Hexagonal TaWCrC from first principles

TaWCrC was derived from TaVCrC (P-3m1; itself made from TiVAlC by substitution) by replacing V by W, then rearranging the W and Ta atoms into a pattern of space group P-6m2.

The geometry is from LDA (Quantum ESPRESSO, 50 Ry cutoff) under symmetry constraints. Single-point runs followed with rSCAN (VASP). Values from the machine-learned potential MACE-MPA-0 follow a separate relaxation.

Computing times, on virtual CPUs of a shared server
Method | k-points | One run
LDA (Quantum ESPRESSO) | 12×12×1 | 3.8 min on 8 CPUs
rSCAN (VASP) | 12×12×1 | not given
MACE-MPA-0 | n/a | under 1 s on 1 CPU
One run is the wall time to compute the 16-atom cell from scratch, at fixed geometry with those k-points, plus any analysis of its bands, orbitals and charges, which differs between methods.

The density of states is a broadened average over interpolated bands, and can be 20% or more from the value at the Fermi level itself. The properties listed below are for a state with no moment on Cr. The formation energy's elemental references include diamond-cubic C. The k-mesh alone can make changes of about 3% in the density of states, so its trend here is hardly resolved.

Formation energy (eV/atom): LDA gives 0.062, MACE-MPA-0 gives 0.027
Volume per atom (Å³): LDA gives 12.56, MACE-MPA-0 gives 13.38
Bulk modulus (GPa): MACE-MPA-0 gives 211
Density of states within 0.4 eV of E_F (states/eV per atom): LDA gives 0.77, rSCAN gives 0.68

It has no band gap in LDA.

At 0 K, MACE-MPA-0 finds no imaginary vibration in a supercell of 64 atoms. In LDA another ordering, of space group P3m1, lies 7 meV/atom lower.

{"space_group": "P-6m2 (No. 187)", "abc_angstrom": [2.977, 2.977, 26.187], "angles": [90, 90, 120], "sites": [["C", "2g", 0, 0, 0.1238], ["C", "2g", 0, 0, 0.3741], ["W", "2h", 0.3333, 0.6667, 0.0773], ["Ta", "2h", 0.3333, 0.6667, 0.4245], ["Ta", "2i", 0.6667, 0.3333, 0.3246], ["W", "2i", 0.6667, 0.3333, 0.1709], ["Cr", "1e", 0.6667, 0.3333, 0], ["Cr", "1f", 0.6667, 0.3333, 0.5], ["Cr", "2h", 0.3333, 0.6667, 0.2458]]}